Relaxed structures: MgZn2S2Te

Films of MgZn2S2Te were cut with (010) or (100) faces. Each has the bulk's composition, and bare surfaces. Indices refer to the conventional cell of the ordered crystal (Imm2). On the tetragonal axes of the simpler crystal in which Mg and Zn aren't told apart, (010) is of the type {100} and (100) is of the type {100}. The in-plane lattice was held at the bulk's, and all atoms relaxed.

The (010) surface of MgZn2S2Te (Imm2), 10.2 Å film, relaxed in HSE06:
30
Lattice="17.2341 0 0 0 4.0484 0 0 0 21.1205" pbc="T T F"
Te 6.97 0 6.071
S 1.754 0 6.488
S 12.708 0 6.471
Zn 13.743 2.024 6.826
Zn 2.721 2.024 7.006
Mg 8.455 2.024 6.983
Zn 5.665 0 8.344
Te 15.764 2.024 8.437
Mg 0.383 0 8.483
Zn 11.606 0 8.527
S 10.313 2.024 8.528
S 4.381 2.024 8.596
S 1.733 0 10.56
Te 7.175 0 10.56
S 12.867 0 10.56
Zn 3.075 2.024 10.56
Mg 9 2.024 10.56
Zn 14.193 2.024 10.56
S 4.381 2.024 12.524
Mg 0.383 0 12.638
Zn 11.606 0 12.593
S 10.313 2.024 12.592
Te 15.764 2.024 12.683
Zn 5.665 0 12.776
Zn 2.721 2.024 14.115
Mg 8.455 2.024 14.138
Zn 13.743 2.024 14.295
S 1.754 0 14.632
S 12.708 0 14.65
Te 6.97 0 15.05

The (010) surface of MgZn2S2Te (Imm2), 10.2 Å film, relaxed in PBEsol:
30
Lattice="17.1044 0 0 0 3.9996 0 0 0 21.1205" pbc="T T F"
Te 6.857 0 6.09
S 1.766 0 6.492
S 12.602 0 6.496
Zn 13.622 2 6.89
Zn 2.707 2 7.066
Mg 8.339 2 7.063
Zn 5.621 0 8.366
Mg 0.402 0 8.493
Zn 11.537 0 8.546
S 10.265 2 8.529
Te 15.637 2 8.464
S 4.362 2 8.628
S 1.753 0 10.56
Te 7.117 0 10.56
S 12.774 0 10.56
Zn 3.062 2 10.56
Mg 8.967 2 10.56
Zn 14.08 2 10.56
S 4.362 2 12.492
Mg 0.402 0 12.627
Zn 11.537 0 12.574
S 10.265 2 12.591
Te 15.637 2 12.656
Zn 5.621 0 12.754
Zn 2.707 2 14.054
Mg 8.339 2 14.058
Zn 13.622 2 14.231
S 1.766 0 14.628
S 12.602 0 14.624
Te 6.857 0 15.031

The (010) surface of MgZn2S2Te (Imm2), 10.2 Å film, relaxed in r2SCAN:
30
Lattice="17.1481 0 0 0 4.0335 0 0 0 21.1205" pbc="T T F"
Te 6.906 0 6.076
S 1.77 0 6.491
S 12.634 0 6.484
Zn 13.652 2.017 6.861
Zn 2.717 2.017 7.028
Mg 8.407 2.017 6.983
Zn 5.636 0 8.355
Te 15.679 2.017 8.443
Mg 0.392 0 8.483
Zn 11.552 0 8.538
S 10.27 2.017 8.528
S 4.365 2.017 8.611
S 1.737 0 10.56
Te 7.135 0 10.56
S 12.802 0 10.56
Zn 3.067 2.017 10.56
Mg 8.963 2.017 10.56
Zn 14.119 2.017 10.56
S 4.365 2.017 12.51
Mg 0.392 0 12.638
Zn 11.552 0 12.583
S 10.27 2.017 12.592
Te 15.679 2.017 12.678
Zn 5.636 0 12.765
Zn 2.717 2.017 14.092
Mg 8.407 2.017 14.138
Zn 13.652 2.017 14.259
S 1.77 0 14.629
S 12.634 0 14.636
Te 6.906 0 15.044
